Tetragonal ZnNb2Se6 from first principles

This crystal was built from MgNb2O6 (P42/mnm; itself made from MgTa2O6 by substitution) by replacing O by Se, then replacing Mg by Zn.

VASP relaxed the cell in PBE, with PBE PAW potentials (Zn, Se, Nb_sv), a 450 eV cutoff, Gaussian smearing of 0.1 eV. A copy was also relaxed with the machine-learned potential PET-OMat-S.

Computing times, on virtual CPUs of a shared server
Method | k-points | One run
PBE (VASP) | 5×5×3 | 84 s on 6 CPUs
PET-OMat-S | n/a | under 1 s on 1 CPU
One run is the wall time to compute the 18-atom cell from scratch, at fixed geometry with those k-points, plus any analysis of its bands, orbitals and charges, which differs between methods.

A machine-learned potential finds that this structure, once disturbed, distorts and gains at least 45 meV per atom. The density of states is a broadened average over interpolated bands, and can be 20% or more from the value at the Fermi level itself.

Formation energy (eV/atom): PBE gives −0.494, PET-OMat-S gives −0.478
Volume per atom (Å³): PBE gives 23.89, PET-OMat-S gives 24.16
Density of states within 0.4 eV of E_F (states/eV per atom): PBE gives 0.49

It has no band gap in PBE, and the states at the Fermi level are mainly Se p and Nb d.

At 0 K, PET-OMat-S finds it unstable, with imaginary vibration at the zone centre (down to 39i cm⁻¹).

The crystal is tetragonal (P42/mnm). Its primitive cell in extended XYZ format, in Å:
18
Lattice="6.2138 0 0 0 6.2138 0 0 0 11.1351" pbc="T T T"
Se 4.366 4.366 7.505
Se 1.848 1.848 7.505
Se 4.366 4.366 3.63
Se 1.259 4.955 1.938
Se 4.955 1.259 1.938
Se 4.955 1.259 9.198
Se 1.818 1.818 0
Se 1.289 4.925 5.568
Se 4.925 1.289 5.568
Se 4.396 4.396 0
Se 1.848 1.848 3.63
Se 1.259 4.955 9.198
Zn 0 0 0
Zn 3.107 3.107 5.568
Nb 3.107 3.107 9.411
Nb 0 0 3.844
Nb 3.107 3.107 1.724
Nb 0 0 7.291